BaLiCuO2 (P-4m2)

BaLiCuO2 was built from BaCu2O2 (I41/amd) by making a 2 + 2 superlattice of Cu and Li (001) planes.

How was it computed?
We optimised the atoms and lattice with plane-wave HSE06 in VASP, keeping the symmetry. For comparison we relaxed it with r2SCAN (VASP) and the machine-learned potential MACE-MPA-0.

Computing times, on virtual CPUs of a shared Intel Xeon server
Method | k-points | One run
HSE06 (VASP) | 3×3×2 | 13 min on 16 CPUs
r2SCAN (VASP) | 4×4×2 | 3 min on 12 CPUs
MS2 (VASP) | 4×4×2 | 20 min on 2 CPUs
Hartree-Fock (VASP) | 2×2×1 | 5.8 min on 4 CPUs
MACE-MPA-0 | n/a | under 1 s on 1 CPU
One run is the wall time to compute the 20-atom cell from scratch, at fixed geometry with those k-points, plus any analysis of its bands, orbitals and charges, which differs between methods. Semilocal runs correct the energies, forces and stresses of HSE06 (VASP) for a coarse k-mesh, and a single run's time leaves them out.

The HSE06 k-mesh is coarse, which can put its gap about 0.05 eV off.

What does the calculation predict?
Property | HSE06 | r2SCAN | MACE-MPA-0
Band gap (eV) | 3.40 | 2.38 | n/a
Formation energy (eV/atom) | −1.740 | −1.838 | −1.718
Volume per atom (Å³) | 16.26 | 16.18 | 16.62
Harmonic-mean electron mass (m_e) | n/a | 0.492 | n/a

In HSE06 the conduction edge is mainly Ba d and Cu p. Hartree-Fock typically makes a semiconductor's gap 5.9 eV too wide. Hartree-Fock in the program VASP disagrees on the band gap, giving 10.63 eV.

What is known of its stability?
At 0 K, MACE-MPA-0 finds it unstable, with imaginary vibration at the zone centre (down to 95i cm⁻¹).

Where are the atoms?
data_BaLiCuO2
_symmetry_space_group_name_H-M 'P-4m2'
_symmetry_Int_Tables_number 115
_cell_length_a 5.687
_cell_length_b 5.687
_cell_length_c 10.053
_cell_angle_alpha 90
_cell_angle_beta 90
_cell_angle_gamma 90
loop_
_atom_site_label
_atom_site_fract_x
_atom_site_fract_y
_atom_site_fract_z
O1 0 0.5 0.4869
O2 0 0.5 0.0101
O3 0 0 0.2644
O4 0.5 0.5 0.2411
Li1 0 0.257 0.3685
Cu1 0.2532 0.5 0.1226
Ba1 0.5 0.5 0.5
Ba2 0 0 0
Ba3 0.5 0 0.2541

Ba has 6 O at 2.60 to 2.85 Å.